Relaxed structures: C4H9PO4Se

Hydrostatic pressure was applied to C4H9PO4Se. The atoms and the lattice relaxed at each pressure.

C4H9PO4Se (Pc), at 2 GPa, relaxed in HSE06+D3 (VASP):
{"group": "Pc", "cell": {"a": 6.886, "b": 5.005, "c": 12.898, "beta": 121.21}, "sites": [["C", "2a", 0.1535, 0.3142, 0.2821], ["C", "2a", 0.5738, 0.331, 0.9731], ["C", "2a", 0.7762, 0.4817, 0.9885], ["C", "2a", 0.969, 0.4834, 0.7507], ["H", "2a", 0.0278, 0.3469, 0.8272], ["H", "2a", 0.2298, 0.143, 0.504], ["H", "2a", 0.3454, 0.09, 0.1808], ["H", "2a", 0.3715, 0.0389, 0.8774], ["H", "2a", 0.3716, 0.3688, 0.6846], ["H", "2a", 0.5985, 0.1107, 0.6422], ["H", "2a", 0.7187, 0.4061, 0.405], ["H", "2a", 0.8133, 0.4201, 0.2334], ["H", "2a", 0.9069, 0.3417, 0.9995], ["O", "2a", 0.1481, 0.1037, 0.3354], ["O", "2a", 0.3028, 0.3616, 0.2574], ["O", "2a", 0.4692, 0.3875, 0.0231], ["O", "2a", 0.5224, 0.1295, 0.8985], ["P", "2a", 0.3838, 0.135, 0.6288], ["Se", "2a", 0.903, 0.2542, 0.6157]]}

C4H9PO4Se (Pc), at 2 GPa, relaxed in rVV10 (our DFT code):
{"group": "Pc", "cell": {"a": 6.925, "b": 4.994, "c": 12.814, "beta": 120.85}, "sites": [["C", "2a", 0.1491, 0.3196, 0.2833], ["C", "2a", 0.575, 0.3318, 0.9723], ["C", "2a", 0.777, 0.4822, 0.986], ["C", "2a", 0.9652, 0.4758, 0.7518], ["H", "2a", 0.0215, 0.337, 0.8285], ["H", "2a", 0.2353, 0.1359, 0.5034], ["H", "2a", 0.3471, 0.0988, 0.1823], ["H", "2a", 0.3717, 0.0383, 0.8771], ["H", "2a", 0.3726, 0.3639, 0.6857], ["H", "2a", 0.6041, 0.1032, 0.6444], ["H", "2a", 0.7221, 0.409, 0.4008], ["H", "2a", 0.808, 0.4281, 0.2323], ["H", "2a", 0.9093, 0.3403, 0.9997], ["O", "2a", 0.1385, 0.1021, 0.3337], ["O", "2a", 0.304, 0.3695, 0.2619], ["O", "2a", 0.4704, 0.3897, 0.0234], ["O", "2a", 0.5236, 0.1248, 0.8971], ["P", "2a", 0.3878, 0.1277, 0.6299], ["Se", "2a", 0.9027, 0.2413, 0.6137]]}

C4H9PO4Se (Pc), at 2 GPa, relaxed in r2SCAN+D3(BJ) (our DFT code):
{"group": "Pc", "cell": {"a": 6.882, "b": 4.944, "c": 12.913, "beta": 121.69}, "sites": [["C", "2a", 0.1504, 0.3163, 0.2831], ["C", "2a", 0.5728, 0.3324, 0.9718], ["C", "2a", 0.7783, 0.4823, 0.9883], ["C", "2a", 0.9646, 0.4775, 0.7496], ["H", "2a", 0.0215, 0.3402, 0.8264], ["H", "2a", 0.232, 0.1403, 0.5046], ["H", "2a", 0.3495, 0.0928, 0.1831], ["H", "2a", 0.3679, 0.0391, 0.8764], ["H", "2a", 0.3776, 0.37, 0.6857], ["H", "2a", 0.6045, 0.1064, 0.6435], ["H", "2a", 0.7235, 0.4091, 0.4038], ["H", "2a", 0.8059, 0.4259, 0.2287], ["H", "2a", 0.9108, 0.3385, 0.003], ["O", "2a", 0.1413, 0.103, 0.3352], ["O", "2a", 0.3035, 0.3633, 0.2614], ["O", "2a", 0.4679, 0.3908, 0.0211], ["O", "2a", 0.5201, 0.1283, 0.8966], ["P", "2a", 0.3889, 0.1324, 0.6301], ["Se", "2a", 0.9043, 0.2443, 0.6148]]}

C4H9PO4Se (Pc), at 2 GPa, relaxed in r2SCAN+rVV10 (our DFT code):
{"group": "Pc", "cell": {"a": 6.879, "b": 4.931, "c": 12.925, "beta": 121.88}, "sites": [["C", "2a", 0.15, 0.3169, 0.2833], ["C", "2a", 0.573, 0.3334, 0.9715], ["C", "2a", 0.7794, 0.4835, 0.9887], ["C", "2a", 0.9638, 0.4764, 0.7496], ["H", "2a", 0.0207, 0.3393, 0.8268], ["H", "2a", 0.2299, 0.1399, 0.5043], ["H", "2a", 0.3501, 0.094, 0.1834], ["H", "2a", 0.3675, 0.0391, 0.8762], ["H", "2a", 0.3784, 0.3703, 0.6858], ["H", "2a", 0.6044, 0.1055, 0.6427], ["H", "2a", 0.7251, 0.4081, 0.4039], ["H", "2a", 0.8042, 0.4266, 0.2278], ["H", "2a", 0.9128, 0.339, 0.0043], ["O", "2a", 0.141, 0.1028, 0.3353], ["O", "2a", 0.3034, 0.3639, 0.2618], ["O", "2a", 0.4675, 0.3924, 0.0204], ["O", "2a", 0.5203, 0.1284, 0.8965], ["P", "2a", 0.3888, 0.1318, 0.63], ["Se", "2a", 0.9047, 0.2417, 0.6151]]}

C4H9PO4Se (Pc), at 4 GPa, relaxed in HSE06+D3 (VASP):
{"group": "Pc", "cell": {"a": 5.549, "b": 5.586, "c": 12.161, "beta": 116.47}, "sites": [["C", "2a", 0.4425, 0.4735, 0.7574], ["C", "2a", 0.5916, 0.347, 0.2189], ["C", "2a", 0.6342, 0.2699, 0.5373], ["C", "2a", 0.8261, 0.4126, 0.5081], ["H", "2a", 0.0353, 0.3181, 0.8052], ["H", "2a", 0.2548, 0.121, 0.9875], ["H", "2a", 0.2755, 0.4423, 0.266], ["H", "2a", 0.2771, 0.0209, 0.3123], ["H", "2a", 0.3693, 0.3313, 0.6888], ["H", "2a", 0.6242, 0.0091, 0.1357], ["H", "2a", 0.9054, 0.0533, 0.3317], ["H", "2a", 0.926, 0.3027, 0.4669], ["H", "2a", 0.9809, 0.4839, 0.5931], ["O", "2a", 0.3938, 0.3145, 0.4965], ["O", "2a", 0.4706, 0.1475, 0.1792], ["O", "2a", 0.7537, 0.0901, 0.6098], ["O", "2a", 0.8183, 0.3952, 0.2283], ["P", "2a", 0.1235, 0.0956, 0.8607], ["Se", "2a", 0.6675, 0.313, 0.9092]]}

C4H9PO4Se (Pc), at 4 GPa, relaxed in rVV10 (our DFT code):
{"group": "Pc", "cell": {"a": 5.611, "b": 5.611, "c": 12.083, "beta": 116.39}, "sites": [["C", "2a", 0.17, 0.412, 0.4914], ["C", "2a", 0.3622, 0.2693, 0.4623], ["C", "2a", 0.4127, 0.3522, 0.7814], ["C", "2a", 0.5596, 0.4645, 0.2435], ["H", "2a", 0.0095, 0.4767, 0.4058], ["H", "2a", 0.0802, 0.3049, 0.5388], ["H", "2a", 0.093, 0.0627, 0.6686], ["H", "2a", 0.3748, 0.0111, 0.8642], ["H", "2a", 0.6298, 0.3208, 0.3123], ["H", "2a", 0.7235, 0.026, 0.689], ["H", "2a", 0.7256, 0.4534, 0.7334], ["H", "2a", 0.7483, 0.1151, 0.0103], ["H", "2a", 0.9679, 0.3128, 0.1952], ["O", "2a", 0.1875, 0.3985, 0.7744], ["O", "2a", 0.2429, 0.0851, 0.3899], ["O", "2a", 0.5331, 0.1493, 0.8182], ["O", "2a", 0.6018, 0.3142, 0.5028], ["P", "2a", 0.8772, 0.0893, 0.1391], ["Se", "2a", 0.33, 0.303, 0.0868]]}

C4H9PO4Se (Pc), at 4 GPa, relaxed in r2SCAN+D3(BJ) (our DFT code):
{"group": "Pc", "cell": {"a": 5.617, "b": 5.502, "c": 12.172, "beta": 117.44}, "sites": [["C", "2a", 0.1738, 0.4109, 0.4905], ["C", "2a", 0.3707, 0.2751, 0.4625], ["C", "2a", 0.4129, 0.3464, 0.7815], ["C", "2a", 0.5553, 0.4677, 0.2424], ["H", "2a", 0.014, 0.477, 0.4042], ["H", "2a", 0.0825, 0.2937, 0.5329], ["H", "2a", 0.0866, 0.0601, 0.669], ["H", "2a", 0.3859, 0.0042, 0.8626], ["H", "2a", 0.63, 0.3232, 0.3116], ["H", "2a", 0.719, 0.449, 0.7319], ["H", "2a", 0.7225, 0.0266, 0.6913], ["H", "2a", 0.7331, 0.1168, 0.0133], ["H", "2a", 0.9605, 0.3176, 0.196], ["O", "2a", 0.1919, 0.3932, 0.7763], ["O", "2a", 0.2553, 0.0915, 0.3888], ["O", "2a", 0.5353, 0.1425, 0.8175], ["O", "2a", 0.6089, 0.3261, 0.5051], ["P", "2a", 0.8703, 0.0912, 0.141], ["Se", "2a", 0.3212, 0.3046, 0.0889]]}

C4H9PO4Se (Pc), at 4 GPa, relaxed in r2SCAN+rVV10 (our DFT code):
{"group": "Pc", "cell": {"a": 5.608, "b": 5.513, "c": 12.112, "beta": 117.17}, "sites": [["C", "2a", 0.1741, 0.41, 0.4914], ["C", "2a", 0.3697, 0.2739, 0.4623], ["C", "2a", 0.4121, 0.3482, 0.7814], ["C", "2a", 0.5559, 0.466, 0.2428], ["H", "2a", 0.0116, 0.4738, 0.4053], ["H", "2a", 0.0861, 0.2942, 0.5362], ["H", "2a", 0.0883, 0.0601, 0.6691], ["H", "2a", 0.3844, 0.0058, 0.8619], ["H", "2a", 0.6296, 0.3215, 0.3121], ["H", "2a", 0.7204, 0.4505, 0.7324], ["H", "2a", 0.7215, 0.0275, 0.6905], ["H", "2a", 0.7362, 0.1158, 0.012], ["H", "2a", 0.9601, 0.317, 0.1956], ["O", "2a", 0.191, 0.3949, 0.7763], ["O", "2a", 0.2537, 0.0906, 0.3886], ["O", "2a", 0.533, 0.1437, 0.8167], ["O", "2a", 0.6079, 0.3245, 0.5042], ["P", "2a", 0.871, 0.0904, 0.1403], ["Se", "2a", 0.3231, 0.3042, 0.0883]]}
